Relaxed structures: HgMnSTe

In HgMnSTe at 1.5 GPa, every Mn atom was replaced by Ca, Sn or Pb. Each began in the structure of HgMnSTe, and the atoms and the lattice relaxed at 1.5 GPa within its symmetry.

HgMnSTe (P4/mmm), at 1.5 GPa, spin-polarized, relaxed in PBE (VASP):
{"group": "P4/mmm", "cell": {"a": 4.012, "c": 5.801}, "sites": [["Hg", "1d", 0.5, 0.5, 0.5], ["Mn", "1a", 0, 0, 0], ["S", "1c", 0.5, 0.5, 0], ["Te", "1b", 0, 0, 0.5]]}
